Relaxed structures from a DFT study of C on O's site in ZnO (P63mc)

They can include metastable forms and reference structures, such as a clean host or a free molecule. Learned potentials proposed many of the starting structures, and made any amorphous part.

A periodic cell (CO69Zn70, charge +2, atomic moments summing to 1.4 μB), relaxed in r2SCAN:
140
Lattice="9.7064 5.604 -5.2116 3.2355 11.208 5.2116 11.3242 -2.802 5.2116" pbc="T T T"
Zn 11.52 6.415 -3.451
O 11.354 4.525 -3.365
O 8.104 4.708 -3.223
Zn 9.702 3.724 -2.647
Zn 6.473 3.759 -2.612
Zn 8.159 6.511 -2.46
Zn 9.763 9.277 -2.459
C 10.203 7.172 -2.149
O 10.815 6.821 -1.017
O 9.653 3.76 -0.664
O 12.902 3.807 -0.662
O 12.891 9.371 -0.657
O 6.446 3.731 -0.635
O 16.178 3.774 -0.625
O 14.511 6.555 -0.647
O 11.294 12.139 -0.633
O 1.669 0.9 -0.48
O 7.952 6.537 -0.497
O 9.629 9.444 -0.499
Zn 3.392 1.976 -0.156
Zn 6.494 1.873 0.006
Zn 9.68 1.879 -0.006
Zn 12.935 1.908 -0.039
Zn 11.26 4.561 -0.007
Zn 4.856 4.701 -0.007
Zn 14.552 4.686 -0.009
Zn 17.801 4.669 0.045
Zn 6.34 7.507 0.043
Zn 16.176 7.461 0.02
Zn 13.04 7.593 0.017
Zn 14.538 10.289 0.015
Zn 7.987 10.365 0.032
Zn 12.91 13.044 0.003
Zn 8.038 4.654 0.051
Zn 11.301 10.304 0.057
Zn 9.364 7.662 0.214
O 3.367 1.902 1.847
O 12.935 1.925 1.938
O 11.299 4.718 1.918
O 12.901 7.468 1.939
O 4.856 -0.939 1.975
O 6.506 1.869 1.982
O 9.699 1.905 1.97
O 16.197 1.902 1.96
O 1.583 4.628 1.979
O 17.91 4.646 2.024
O 4.842 4.668 1.968
O 8.071 4.662 2.014
O 14.575 4.686 1.964
O 19.489 7.378 2.037
O 6.432 7.462 2.009
O 16.183 7.453 1.996
O 14.54 10.245 1.99
O 17.791 10.216 2.007
O 8.065 10.29 2.001
O 11.317 10.27 2.02
O 16.177 13.019 2.003
O 9.726 13.105 1.961
O 12.944 13.06 1.978
O 9.656 7.487 2.088
Zn 14.56 1.005 2.55
Zn 4.909 0.92 2.587
Zn 8.112 0.944 2.64
Zn 11.326 1.022 2.564
Zn 3.225 3.73 2.574
Zn 6.443 3.727 2.623
Zn 9.695 3.759 2.636
Zn 12.937 3.785 2.585
Zn 16.213 3.765 2.593
Zn 4.812 6.525 2.616
Zn 14.546 6.545 2.606
Zn 17.804 6.526 2.635
Zn 11.297 6.555 2.628
Zn 6.472 9.323 2.595
Zn 16.155 9.324 2.644
Zn 19.418 9.286 2.616
Zn 14.544 12.113 2.628
Zn 17.812 12.095 2.604
Zn 8.123 12.166 2.572
Zn 11.319 12.152 2.608
Zn 16.215 14.889 2.573
Zn 8.021 6.512 2.666
Zn 12.927 9.34 2.652
Zn 9.684 9.386 2.663
O 14.542 1.009 4.529
O 3.169 9.301 4.545
O 8.144 12.118 4.545
O 9.695 -1.883 4.583
O 8.092 0.927 4.62
O 11.326 0.953 4.576
O 6.429 3.718 4.601
O 9.69 3.704 4.606
O 12.893 3.748 4.553
O 16.116 3.751 4.561
O 4.834 6.537 4.591
O 8.08 6.49 4.629
O 11.302 6.526 4.586
O 14.525 6.55 4.577
O 17.745 6.561 4.612
O 6.522 9.281 4.565
O 9.714 9.332 4.623
O 12.949 9.345 4.626
O 16.146 9.364 4.632
O 19.374 9.396 4.59
O 11.326 12.142 4.58
O 14.546 12.151 4.616
O 17.782 12.179 4.585
O 21.016 12.163 4.581
Zn 11.327 -0.935 4.701
Zn 4.845 10.081 5.056
Zn 12.935 1.904 5.221
Zn 8.062 4.622 5.243
Zn 11.289 4.666 5.227
Zn 14.505 4.678 5.189
Zn 6.47 7.425 5.24
Zn 9.685 7.461 5.221
Zn 12.905 7.466 5.215
Zn 16.123 7.489 5.224
Zn 8.093 10.27 5.21
Zn 11.319 10.286 5.221
Zn 17.764 10.32 5.217
Zn 21.015 10.299 5.197
Zn 19.406 13.106 5.196
Zn 22.625 13.065 5.23
Zn 9.705 1.853 5.273
Zn 14.541 10.296 5.289
O 11.306 4.643 7.197
O 14.524 4.638 7.165
O 9.699 7.464 7.2
O 12.912 7.452 7.184
O 16.153 7.46 7.226
O 11.319 10.295 7.2
O 17.8 10.306 7.22
O 14.574 10.279 7.326
Zn 12.919 3.707 7.819
Zn 11.3 6.509 7.821
Zn 14.516 6.497 7.781
Zn 9.713 9.33 7.814
Zn 12.885 9.3 7.779
Zn 16.24 9.312 7.798

A periodic cell (CO69Zn70, charge +4), relaxed in r2SCAN:
140
Lattice="9.7064 5.604 -5.2116 3.2355 11.208 5.2116 11.3242 -2.802 5.2116" pbc="T T T"
Zn 11.937 6.193 -3.581
O 11.329 4.485 -3.361
O 8.12 4.683 -3.234
Zn 6.46 3.706 -2.63
Zn 9.695 3.686 -2.615
Zn 7.789 6.4 -2.518
C 10.059 7.26 -2.066
O 10.86 6.801 -1.369
O 6.478 3.748 -0.654
O 9.676 3.74 -0.647
O 12.946 3.742 -0.645
O 16.16 3.756 -0.634
O 14.573 6.55 -0.643
O 8.025 6.553 -0.602
O 9.657 9.353 -0.585
O 12.92 9.355 -0.646
O 11.302 12.086 -0.635
O 1.705 0.876 -0.434
Zn 3.433 2.006 -0.219
Zn 9.68 1.829 0.004
Zn 12.971 1.833 -0.015
Zn 6.507 1.881 -0.008
Zn 8.068 4.647 0.046
Zn 4.879 4.701 -0.012
Zn 14.559 4.686 0
Zn 17.779 4.67 -0.03
Zn 6.324 7.499 0.028
Zn 16.235 7.484 0.024
Zn 14.573 10.32 0.023
Zn 7.997 10.371 0.011
Zn 12.911 13.013 0.016
Zn 11.313 4.259 0.144
Zn 11.326 10.264 0.069
Zn 13.303 7.69 0.168
Zn 9.13 7.776 0.365
O 3.407 1.967 1.841
O 16.213 1.892 1.946
O 4.803 -0.899 1.989
O 6.535 1.897 1.962
O 9.725 1.904 1.975
O 12.945 1.918 1.959
O 1.62 4.641 1.98
O 4.872 4.69 1.957
O 8.092 4.676 1.994
O 11.298 4.689 1.988
O 14.526 4.703 1.965
O 17.776 4.706 1.964
O 6.502 7.449 1.973
O 12.924 7.483 2.013
O 16.142 7.486 1.993
O 19.386 7.459 1.999
O 8.12 10.246 1.966
O 11.325 10.246 2.017
O 14.53 10.246 1.992
O 17.752 10.239 2.016
O 12.942 13.044 1.986
O 16.166 13.002 2.012
O 9.738 13.073 1.951
O 9.668 7.487 2.119
Zn 14.574 0.993 2.539
Zn 4.97 0.961 2.604
Zn 8.128 0.955 2.62
Zn 11.341 1.011 2.585
Zn 6.465 3.747 2.615
Zn 16.119 3.745 2.566
Zn 3.274 3.781 2.597
Zn 12.943 3.767 2.639
Zn 4.865 6.543 2.616
Zn 11.316 6.543 2.632
Zn 17.744 6.565 2.627
Zn 6.522 9.304 2.598
Zn 19.385 9.377 2.607
Zn 8.144 12.125 2.556
Zn 11.323 12.126 2.615
Zn 17.808 12.106 2.613
Zn 16.218 14.838 2.603
Zn 9.673 3.745 2.673
Zn 8.046 6.482 2.73
Zn 14.56 6.535 2.664
Zn 21.018 6.849 2.718
Zn 16.136 9.34 2.68
Zn 9.724 9.39 2.736
Zn 12.936 9.361 2.716
Zn 14.537 12.102 2.653
O 14.565 1.03 4.517
O 16.133 3.746 4.538
O 3.152 9.26 4.537
O 8.163 12.11 4.534
O 9.708 -1.885 4.618
O 8.106 0.934 4.594
O 11.344 0.939 4.609
O 6.436 3.728 4.587
O 9.69 3.719 4.626
O 12.904 3.746 4.594
O 4.85 6.55 4.583
O 11.313 6.531 4.591
O 14.548 6.54 4.623
O 17.773 6.546 4.604
O 6.537 9.277 4.566
O 19.402 9.376 4.581
O 11.327 12.126 4.582
O 14.557 12.13 4.639
O 17.807 12.136 4.595
O 21.025 12.141 4.583
Zn 11.358 -0.955 4.702
O 8.089 6.492 4.664
O 9.721 9.325 4.672
O 16.163 9.344 4.667
O 12.958 9.353 4.674
Zn 4.826 10.015 5.005
Zn 9.712 1.854 5.224
Zn 12.954 1.894 5.206
Zn 11.295 4.677 5.236
Zn 14.522 4.662 5.208
Zn 12.916 7.462 5.228
Zn 8.101 10.269 5.221
Zn 17.792 10.291 5.234
Zn 21.042 10.282 5.188
Zn 22.629 13.05 5.198
Zn 19.418 13.092 5.176
Zn 8.058 4.62 5.263
Zn 6.475 7.425 5.258
Zn 9.704 7.442 5.257
Zn 16.145 7.473 5.259
Zn 11.324 10.286 5.266
Zn 14.564 10.278 5.327
O 11.32 4.647 7.209
O 14.571 4.636 7.175
O 9.696 7.475 7.226
O 12.924 7.455 7.199
O 11.314 10.293 7.236
O 17.823 10.286 7.24
O 16.193 7.439 7.26
O 14.589 10.266 7.374
Zn 12.958 3.76 7.823
Zn 11.308 6.523 7.823
Zn 14.527 6.498 7.768
Zn 12.886 9.298 7.802
Zn 16.256 9.298 7.794
Zn 9.682 9.351 7.808

A periodic cell (CO69Zn70, charge -1, atomic moments summing to 0.7 μB), relaxed in r2SCAN:
140
Lattice="9.7064 5.604 -5.2116 3.2355 11.208 5.2116 11.3242 -2.802 5.2116" pbc="T T T"
O 11.365 4.563 -3.262
O 8.051 4.669 -3.223
C 9.704 7.471 -3.243
Zn 11.255 6.45 -2.659
Zn 6.456 3.734 -2.597
Zn 9.689 3.753 -2.635
Zn 8.142 6.561 -2.51
O 1.654 0.913 -0.731
O 6.449 3.723 -0.618
O 9.699 3.734 -0.647
O 12.963 3.724 -0.639
O 16.212 3.74 -0.632
O 11.347 6.503 -0.633
O 14.575 6.523 -0.635
O 12.927 9.331 -0.639
O 9.689 9.376 -0.636
O 11.32 12.164 -0.633
O 8.041 6.51 -0.524
Zn 9.714 7.477 -0.086
Zn 3.211 1.849 0.01
Zn 6.463 1.856 -0.002
Zn 9.702 1.864 -0.046
Zn 12.955 1.856 -0.03
Zn 8.078 4.64 0.017
Zn 11.331 4.645 -0.015
Zn 4.83 4.657 0.011
Zn 14.582 4.655 -0.008
Zn 17.853 4.658 0.013
Zn 6.441 7.478 0.015
Zn 12.943 7.453 -0.03
Zn 16.194 7.457 -0.016
Zn 8.074 10.292 -0.014
Zn 11.308 10.284 -0.031
Zn 14.543 10.265 -0.028
Zn 12.939 13.101 -0.015
O 9.689 1.873 1.928
O 12.95 1.87 1.939
O 9.701 7.469 1.931
O 19.344 7.562 1.945
O 17.774 10.294 1.948
O 16.184 13.047 1.948
O 4.877 -0.957 1.966
O 3.237 1.822 1.985
O 6.47 1.854 1.974
O 16.158 1.858 1.982
O 4.81 4.647 1.989
O 8.065 4.65 1.996
O 17.784 4.638 1.989
O 1.58 4.703 1.983
O 11.317 4.655 1.967
O 14.553 4.656 1.969
O 6.44 7.465 1.995
O 12.939 7.46 1.956
O 16.174 7.454 1.963
O 8.072 10.275 1.967
O 11.312 10.275 1.956
O 14.547 10.265 1.954
O 9.688 13.075 1.971
O 12.925 13.076 1.964
Zn 11.316 0.94 2.531
Zn 20.926 6.524 2.545
Zn 4.851 0.913 2.596
Zn 8.096 0.928 2.591
Zn 14.541 0.924 2.611
Zn 3.163 3.696 2.588
Zn 6.438 3.721 2.602
Zn 9.697 3.727 2.595
Zn 12.935 3.725 2.601
Zn 16.172 3.726 2.611
Zn 4.821 6.52 2.601
Zn 8.085 6.539 2.562
Zn 11.307 6.533 2.568
Zn 14.555 6.525 2.583
Zn 17.81 6.513 2.579
Zn 6.456 9.339 2.596
Zn 9.693 9.327 2.57
Zn 12.925 9.329 2.567
Zn 16.174 9.328 2.56
Zn 19.398 9.389 2.595
Zn 8.071 12.141 2.601
Zn 11.309 12.141 2.582
Zn 14.55 12.141 2.56
Zn 17.806 12.147 2.581
Zn 16.211 14.906 2.596
O 9.761 -1.835 4.541
O 11.324 0.983 4.476
O 12.933 9.335 4.546
O 16.183 9.341 4.543
O 14.564 12.146 4.543
O 8.101 0.921 4.567
O 14.539 0.922 4.586
O 6.464 3.727 4.581
O 9.704 3.745 4.565
O 12.936 3.737 4.576
O 16.157 3.724 4.592
O 4.842 6.537 4.58
O 8.091 6.541 4.55
O 11.321 6.54 4.553
O 14.552 6.534 4.561
O 17.792 6.533 4.566
O 6.472 9.336 4.567
O 9.704 9.337 4.555
O 3.23 9.359 4.569
O 19.415 9.364 4.572
O 8.083 12.136 4.577
O 11.314 12.136 4.561
O 17.819 12.155 4.556
O 21.051 12.171 4.58
Zn 14.554 10.27 5.147
Zn 11.413 -0.876 5.235
Zn 9.724 1.865 5.188
Zn 12.914 1.859 5.22
Zn 8.087 4.674 5.182
Zn 11.318 4.674 5.198
Zn 14.548 4.671 5.209
Zn 6.473 7.471 5.182
Zn 9.704 7.471 5.191
Zn 12.938 7.472 5.187
Zn 16.174 7.47 5.168
Zn 4.856 10.296 5.194
Zn 8.086 10.266 5.199
Zn 11.321 10.27 5.187
Zn 17.792 10.291 5.182
Zn 21.029 10.302 5.205
Zn 19.429 13.086 5.22
Zn 22.666 13.135 5.224
O 16.173 7.46 7.141
O 14.566 10.28 7.117
O 11.316 4.706 7.177
O 14.547 4.682 7.186
O 9.715 7.478 7.168
O 12.946 7.487 7.161
O 11.335 10.273 7.161
O 17.798 10.282 7.152
Zn 16.175 9.334 7.748
Zn 12.922 3.752 7.81
Zn 11.336 6.566 7.816
Zn 14.558 6.553 7.804
Zn 9.733 9.338 7.816
Zn 12.965 9.356 7.793

A periodic cell (CO69Zn70, charge +1, atomic moments summing to 2.2 μB), relaxed in r2SCAN:
140
Lattice="9.7064 5.604 -5.2116 3.2355 11.208 5.2116 11.3242 -2.802 5.2116" pbc="T T T"
O 8.092 4.668 -3.248
O 11.327 4.667 -3.237
C 9.707 7.472 -3.237
Zn 6.465 3.723 -2.615
Zn 9.709 3.72 -2.604
Zn 8.009 6.489 -2.582
Zn 11.405 6.49 -2.577
O 1.616 0.934 -0.638
O 6.477 3.74 -0.641
O 9.71 3.742 -0.631
O 12.939 3.739 -0.63
O 16.174 3.735 -0.639
O 8.09 6.538 -0.635
O 11.332 6.54 -0.63
O 14.558 6.539 -0.639
O 9.714 9.346 -0.632
O 12.942 9.339 -0.64
O 11.325 12.139 -0.64
Zn 3.245 1.869 -0.015
Zn 6.477 1.871 -0.01
Zn 9.71 1.87 0
Zn 12.948 1.871 0.003
Zn 4.86 4.673 -0.011
Zn 8.091 4.66 0.008
Zn 11.328 4.662 0.014
Zn 14.56 4.672 -0.009
Zn 17.782 4.67 -0.024
Zn 6.464 7.478 0.008
Zn 9.712 7.475 0.008
Zn 12.961 7.484 0.009
Zn 16.177 7.474 -0.014
Zn 8.084 10.28 0.014
Zn 11.345 10.284 0.009
Zn 14.563 10.275 -0.008
Zn 12.944 13.073 -0.014
O 4.846 -0.935 1.972
O 3.237 1.864 1.971
O 6.471 1.872 1.968
O 9.707 1.873 1.978
O 12.949 1.874 1.981
O 16.185 1.871 1.969
O 1.617 4.673 1.97
O 4.85 4.668 1.965
O 8.089 4.673 1.974
O 11.323 4.673 1.982
O 14.562 4.676 1.969
O 17.797 4.671 1.966
O 6.473 7.471 1.974
O 9.706 7.472 1.971
O 12.942 7.474 1.977
O 16.179 7.474 1.967
O 19.412 7.475 1.973
O 8.09 10.272 1.981
O 11.326 10.273 1.976
O 14.557 10.273 1.971
O 17.787 10.271 1.971
O 9.712 13.074 1.969
O 12.944 13.076 1.967
O 16.171 13.07 1.972
Zn 4.873 0.926 2.598
Zn 8.088 0.936 2.593
Zn 11.327 0.945 2.579
Zn 14.568 0.938 2.603
Zn 3.244 3.739 2.599
Zn 6.47 3.739 2.595
Zn 9.703 3.739 2.606
Zn 12.946 3.744 2.605
Zn 16.164 3.735 2.598
Zn 4.855 6.535 2.595
Zn 8.088 6.538 2.606
Zn 11.326 6.542 2.608
Zn 14.562 6.543 2.602
Zn 17.784 6.546 2.607
Zn 21.03 6.632 2.633
Zn 6.471 9.336 2.606
Zn 9.711 9.34 2.607
Zn 12.944 9.342 2.609
Zn 16.172 9.341 2.608
Zn 19.4 9.36 2.607
Zn 8.097 12.141 2.605
Zn 11.329 12.14 2.602
Zn 14.559 12.136 2.608
Zn 17.789 12.137 2.604
Zn 16.19 14.922 2.607
O 9.705 -1.869 4.571
O 8.091 0.933 4.576
O 11.325 0.934 4.574
O 14.562 0.933 4.583
O 6.469 3.735 4.571
O 9.705 3.734 4.582
O 12.944 3.739 4.582
O 16.184 3.737 4.572
O 4.852 6.536 4.571
O 8.087 6.536 4.579
O 11.325 6.539 4.582
O 14.566 6.54 4.579
O 17.803 6.537 4.58
O 3.236 9.341 4.575
O 6.469 9.339 4.582
O 9.708 9.34 4.582
O 12.948 9.343 4.587
O 16.183 9.342 4.588
O 19.415 9.336 4.581
O 8.091 12.142 4.583
O 11.329 12.146 4.579
O 14.563 12.146 4.588
O 17.795 12.141 4.582
O 21.028 12.139 4.572
Zn 11.322 -0.934 5.101
Zn 9.699 1.873 5.198
Zn 12.951 1.877 5.196
Zn 8.082 4.669 5.204
Zn 11.322 4.672 5.205
Zn 14.566 4.674 5.202
Zn 6.468 7.466 5.205
Zn 9.703 7.47 5.207
Zn 12.946 7.472 5.204
Zn 16.182 7.474 5.21
Zn 4.854 10.264 5.199
Zn 8.089 10.27 5.204
Zn 11.327 10.277 5.204
Zn 14.567 10.277 5.213
Zn 17.802 10.278 5.215
Zn 21.033 10.272 5.202
Zn 19.411 13.075 5.199
Zn 22.643 13.064 5.186
O 11.32 4.663 7.184
O 14.563 4.668 7.179
O 9.698 7.467 7.185
O 12.94 7.467 7.186
O 16.181 7.47 7.188
O 11.319 10.275 7.185
O 14.56 10.276 7.199
O 17.803 10.277 7.193
Zn 12.946 3.755 7.809
Zn 11.317 6.535 7.801
Zn 14.561 6.536 7.804
Zn 9.7 9.334 7.801
Zn 12.932 9.334 7.787
Zn 16.187 9.336 7.79

A periodic cell (CO69Zn70, charge +3, atomic moments summing to 0.7 μB), relaxed in r2SCAN:
140
Lattice="9.7064 5.604 -5.2116 3.2355 11.208 5.2116 11.3242 -2.802 5.2116" pbc="T T T"
Zn 11.553 6.392 -3.554
O 11.351 4.52 -3.383
O 8.119 4.693 -3.252
Zn 6.466 3.709 -2.636
Zn 9.72 3.717 -2.642
Zn 7.782 6.389 -2.483
C 10.44 7.312 -2.161
O 10.836 6.948 -1.062
O 6.472 3.753 -0.661
O 9.673 3.763 -0.667
O 12.932 3.766 -0.675
O 14.558 6.549 -0.659
O 12.919 9.37 -0.662
O 16.165 3.754 -0.645
O 8.003 6.561 -0.589
O 11.313 12.119 -0.643
O 1.675 0.896 -0.463
O 9.633 9.458 -0.515
Zn 3.419 1.983 -0.186
Zn 6.502 1.888 -0.007
Zn 9.681 1.862 -0.005
Zn 12.962 1.864 -0.046
Zn 4.871 4.702 -0.016
Zn 8.064 4.664 0.036
Zn 14.555 4.68 -0.021
Zn 17.778 4.675 -0.027
Zn 6.344 7.506 0.037
Zn 16.221 7.472 0.002
Zn 14.567 10.317 0.004
Zn 7.985 10.382 0.027
Zn 12.916 13.037 0.005
Zn 11.306 4.36 0.092
Zn 13.232 7.668 0.111
Zn 11.325 10.293 0.059
Zn 9.298 7.725 0.24
O 3.374 1.916 1.826
O 12.947 1.92 1.932
O 16.21 1.892 1.945
O 14.526 4.698 1.95
O 9.737 13.079 1.937
O 4.852 -0.926 1.965
O 6.507 1.886 1.964
O 9.709 1.913 1.965
O 1.585 4.603 1.984
O 4.859 4.679 1.954
O 8.079 4.677 1.988
O 11.3 4.702 1.964
O 17.779 4.695 1.96
O 19.454 7.398 2.015
O 6.465 7.451 1.986
O 12.924 7.489 1.984
O 16.16 7.473 1.98
O 17.786 10.223 2.008
O 8.089 10.274 1.986
O 11.332 10.264 2.017
O 14.548 10.256 1.978
O 16.18 13.022 2.001
O 12.948 13.061 1.978
O 9.666 7.485 2.074
Zn 14.569 0.993 2.541
Zn 4.913 0.932 2.573
Zn 8.11 0.954 2.605
Zn 11.335 1.026 2.559
Zn 3.258 3.741 2.568
Zn 6.458 3.741 2.612
Zn 16.118 3.749 2.569
Zn 12.935 3.764 2.62
Zn 4.837 6.531 2.614
Zn 14.556 6.539 2.633
Zn 11.311 6.559 2.618
Zn 17.773 6.558 2.626
Zn 6.499 9.311 2.583
Zn 16.154 9.335 2.65
Zn 19.418 9.311 2.604
Zn 8.137 12.146 2.56
Zn 11.329 12.143 2.607
Zn 14.55 12.116 2.63
Zn 17.815 12.1 2.601
Zn 16.218 14.892 2.557
Zn 9.673 3.758 2.653
Zn 8.043 6.509 2.686
Zn 21.037 6.565 2.744
Zn 9.707 9.387 2.674
Zn 12.947 9.369 2.682
O 14.56 1.016 4.518
O 16.134 3.751 4.54
O 3.173 9.286 4.528
O 8.163 12.12 4.53
O 9.691 -1.884 4.583
O 8.115 0.937 4.585
O 11.343 0.949 4.573
O 6.441 3.729 4.588
O 9.696 3.71 4.611
O 12.908 3.737 4.577
O 8.092 6.492 4.635
O 11.316 6.531 4.576
O 14.544 6.543 4.596
O 4.851 6.556 4.584
O 17.761 6.554 4.602
O 6.541 9.282 4.552
O 9.723 9.33 4.624
O 12.964 9.356 4.648
O 16.156 9.353 4.64
O 19.384 9.394 4.575
O 11.33 12.142 4.577
O 14.552 12.143 4.62
O 21.026 12.145 4.566
O 17.801 12.154 4.579
Zn 11.328 -0.94 4.665
Zn 4.85 10.046 5.025
Zn 9.724 1.853 5.246
Zn 12.948 1.888 5.221
Zn 11.301 4.673 5.219
Zn 14.519 4.67 5.194
Zn 6.485 7.432 5.243
Zn 9.699 7.459 5.22
Zn 12.92 7.47 5.21
Zn 16.143 7.481 5.236
Zn 8.104 10.274 5.204
Zn 11.322 10.287 5.225
Zn 17.777 10.306 5.217
Zn 21.034 10.278 5.17
Zn 19.42 13.088 5.173
Zn 22.633 13.055 5.183
Zn 8.07 4.625 5.251
Zn 14.563 10.292 5.309
O 11.322 4.637 7.19
O 14.544 4.625 7.163
O 16.172 7.447 7.235
O 9.704 7.461 7.196
O 12.924 7.452 7.18
O 11.315 10.297 7.201
O 17.814 10.294 7.221
O 14.586 10.273 7.353
Zn 12.936 3.703 7.809
Zn 11.311 6.508 7.804
Zn 14.521 6.487 7.762
Zn 9.703 9.329 7.796
Zn 12.88 9.299 7.768
Zn 16.256 9.299 7.79

A periodic cell (CO69Zn70, charge +2, atomic moments summing to 1.4 μB), relaxed in r2SCAN:
140
Lattice="9.7064 5.604 -5.2116 3.2355 11.208 5.2116 11.3242 -2.802 5.2116" pbc="T T T"
C 9.397 7.303 -3.521
O 11.303 4.665 -3.256
O 8.031 4.611 -3.124
Zn 11.214 6.546 -2.694
Zn 9.721 3.724 -2.569
Zn 6.397 3.66 -2.539
Zn 7.881 6.414 -2.388
O 12.948 3.769 -0.664
O 11.291 6.556 -0.713
O 9.714 9.301 -0.705
O 6.449 3.717 -0.58
O 16.261 3.748 -0.619
O 9.704 3.761 -0.612
O 14.553 6.532 -0.616
O 12.937 9.324 -0.62
O 11.333 12.119 -0.614
O 8.054 6.515 -0.49
Zn 12.994 1.902 -0.074
Zn 6.481 1.848 0.036
Zn 3.324 1.862 -0.004
Zn 9.69 1.892 -0.042
Zn 4.829 4.652 0.028
Zn 11.33 4.703 -0.028
Zn 14.57 4.655 -0.021
Zn 9.708 7.469 0.018
Zn 12.912 7.453 -0.014
Zn 16.157 7.486 0.007
Zn 11.312 10.237 0.002
Zn 8.123 10.255 -0.023
Zn 14.541 10.25 0.042
Zn 12.954 13.042 0.01
Zn 8.074 4.62 0.072
Zn 6.423 7.482 0.072
Zn 17.649 4.801 0.194
O 20.124 4.173 0.545
O 9.644 1.899 1.934
O 13.002 1.912 1.905
O 19.399 7.454 1.95
O 4.867 -0.933 1.979
O 3.174 1.838 1.96
O 6.437 1.854 2.008
O 16.18 1.863 1.988
O 1.567 4.625 1.961
O 4.804 4.637 1.996
O 8.054 4.653 2.03
O 11.31 4.67 1.951
O 14.551 4.676 1.95
O 6.44 7.445 2.031
O 9.693 7.459 1.981
O 12.924 7.476 1.981
O 16.183 7.47 1.985
O 11.328 10.245 1.992
O 8.086 10.251 1.955
O 14.55 10.263 2.032
O 17.802 10.271 1.98
O 9.714 13.054 1.951
O 12.946 13.079 1.986
O 16.181 13.078 1.982
O 17.716 4.646 2.096
Zn 11.328 1.108 2.417
Zn 20.984 6.446 2.527
Zn 4.806 0.929 2.621
Zn 14.558 0.925 2.59
Zn 8.068 0.953 2.618
Zn 3.189 3.704 2.619
Zn 6.428 3.728 2.63
Zn 9.697 3.756 2.613
Zn 12.933 3.764 2.589
Zn 4.827 6.497 2.633
Zn 8.076 6.528 2.619
Zn 11.309 6.527 2.6
Zn 14.551 6.539 2.575
Zn 17.794 6.554 2.643
Zn 6.483 9.314 2.617
Zn 9.695 9.322 2.603
Zn 16.193 9.34 2.606
Zn 19.424 9.326 2.571
Zn 8.115 12.108 2.591
Zn 11.329 12.125 2.58
Zn 14.57 12.148 2.604
Zn 17.817 12.151 2.563
Zn 16.176 14.956 2.571
Zn 16.081 3.702 2.673
Zn 12.939 9.325 2.661
O 11.354 1.119 4.423
O 5.024 12.066 4.431
Zn 11.717 -0.709 4.454
O 19.448 9.319 4.547
O 17.844 12.164 4.547
O 8.106 0.918 4.595
O 14.537 0.916 4.566
O 6.456 3.734 4.608
O 9.699 3.746 4.584
O 16.155 3.719 4.632
O 12.947 3.781 4.563
O 4.851 6.512 4.61
O 8.091 6.536 4.597
O 11.314 6.533 4.574
O 14.573 6.526 4.556
O 17.818 6.52 4.6
O 6.475 9.322 4.588
O 9.7 9.329 4.577
O 16.212 9.337 4.606
O 3.228 9.354 4.596
O 8.133 12.117 4.565
O 11.324 12.154 4.559
O 14.575 12.167 4.605
O 21.076 12.179 4.588
O 12.968 9.349 4.714
Zn 17.858 10.293 5.144
Zn 9.712 1.887 5.195
Zn 12.987 1.943 5.208
Zn 8.077 4.672 5.207
Zn 11.314 4.667 5.209
Zn 14.552 4.682 5.244
Zn 12.946 7.401 5.159
Zn 16.191 7.443 5.17
Zn 6.47 7.454 5.21
Zn 9.702 7.467 5.208
Zn 4.87 10.259 5.204
Zn 8.083 10.26 5.211
Zn 11.27 10.307 5.161
Zn 14.639 10.316 5.175
Zn 21.038 10.256 5.192
Zn 19.437 13.084 5.231
Zn 22.676 12.863 5.399
O 16.175 7.396 7.146
O 17.868 10.292 7.122
O 14.535 4.643 7.218
O 11.337 4.668 7.189
O 9.738 7.486 7.189
O 12.964 7.455 7.183
O 11.328 10.297 7.184
Zn 12.966 9.347 7.287
O 14.628 10.307 7.316
Zn 16.336 9.245 7.637
Zn 12.923 3.69 7.835
Zn 11.333 6.529 7.811
Zn 14.567 6.506 7.829
Zn 9.715 9.344 7.816

A periodic cell (CO35Zn36, charge +4), relaxed in r2SCAN:
72
Lattice="9.7064 0 0 4.8532 8.406 0 0 0 10.4233" pbc="T T T"
Zn 9.744 7.453 -0.001
O 1.178 1.202 0.136
Zn 3.581 2.057 0.161
Zn 6.479 7.103 0.157
C 0.828 1.405 1.229
O 4.86 4.659 1.934
O 6.47 1.865 1.954
O 11.34 4.612 1.951
O 8.082 4.665 1.954
O 9.729 7.45 1.966
O 12.994 7.476 1.952
O 3.225 1.842 2.053
O 6.478 7.491 2.054
Zn 11.358 6.513 2.547
Zn 4.881 0.881 2.632
Zn 6.454 3.736 2.606
Zn 3.27 3.763 2.646
Zn 4.841 6.481 2.645
Zn 8.136 6.531 2.635
Zn 7.78 0.749 2.75
Zn 9.705 4.098 2.755
Zn 1.9 0.765 2.973
O 11.326 6.546 4.506
O 4.851 0.916 4.576
O 8.081 0.936 4.619
O 3.265 3.743 4.586
O 6.465 3.746 4.556
O 9.709 3.759 4.628
O 4.866 6.526 4.585
O 8.104 6.56 4.58
O 1.602 0.949 4.825
Zn 6.425 1.913 5.208
Zn 9.627 1.925 5.238
Zn 8.032 4.701 5.209
Zn 11.393 4.715 5.194
Zn 12.944 7.413 5.192
Zn 9.741 7.461 5.238
Zn 3.344 1.934 5.271
Zn 4.873 4.673 5.261
Zn 6.473 7.359 5.277
O 11.391 4.701 7.141
O 12.939 7.388 7.14
O 3.209 1.882 7.243
O 6.376 1.892 7.162
O 4.851 4.667 7.22
O 8.004 4.728 7.165
O 6.439 7.479 7.248
O 9.709 7.464 7.199
O 9.593 1.931 7.343
Zn 1.558 0.964 7.359
Zn 7.873 0.798 7.611
Zn 9.706 3.985 7.602
Zn 4.806 0.906 7.824
Zn 6.447 3.731 7.826
Zn 3.243 3.752 7.824
Zn 4.832 6.516 7.825
Zn 11.313 6.535 7.832
Zn 8.083 6.579 7.824
Zn 9.144 2.197 9.428
O 7.955 0.837 9.66
O 9.719 3.91 9.656
O 4.83 0.904 9.799
O 3.238 3.733 9.803
O 6.51 3.715 9.809
O 4.856 6.549 9.803
O 11.337 6.528 9.795
O 8.1 6.583 9.798
Zn 6.447 1.846 10.41
Zn 4.876 4.668 10.392
Zn 8.095 4.713 10.412
Zn 11.353 4.685 10.405
Zn 12.939 7.441 10.407
